Relaxed structures: Co3Ni

In Co3Ni, every Ni atom was replaced by Cu, Ru, Pd or Pt. Each began in the structure of Co3Ni, and the atoms and the lattice relaxed within its symmetry.

Co3Ni (P-6m2), spin-polarized, relaxed in WC (GPAW):
{"group": "P-6m2", "cell": {"a": 2.465, "c": 7.989}, "sites": [["Co", "1b", 0, 0, 0.5], ["Co", "2i", "2/3", "1/3", 0.2513], ["Ni", "1a", 0, 0, 0]]}

Co3Pd (P-6m2), spin-polarized, relaxed in WC (GPAW):
{"group": "P-6m2", "cell": {"a": 2.576, "c": 8.186}, "sites": [["Co", "1b", 0, 0, 0.5], ["Co", "2i", "2/3", "1/3", 0.2652], ["Pd", "1a", 0, 0, 0]]}

Co3Pt (P-6m2), spin-polarized, relaxed in PBEsol (VASP):
{"group": "P-6m2", "cell": {"a": 2.594, "c": 8.14}, "sites": [["Co", "1b", 0, 0, 0.5], ["Co", "2i", "2/3", "1/3", 0.2668], ["Pt", "1a", 0, 0, 0]]}

Co3Pd (P-6m2), held on the lattice of Co3Ni, spin-polarized, relaxed in PBEsol (VASP):
{"group": "P-6m2", "cell": {"a": 2.454, "c": 7.945}, "sites": [["Co", "1b", 0, 0, 0.5], ["Co", "2i", "2/3", "1/3", 0.2653], ["Pd", "1a", 0, 0, 0]]}
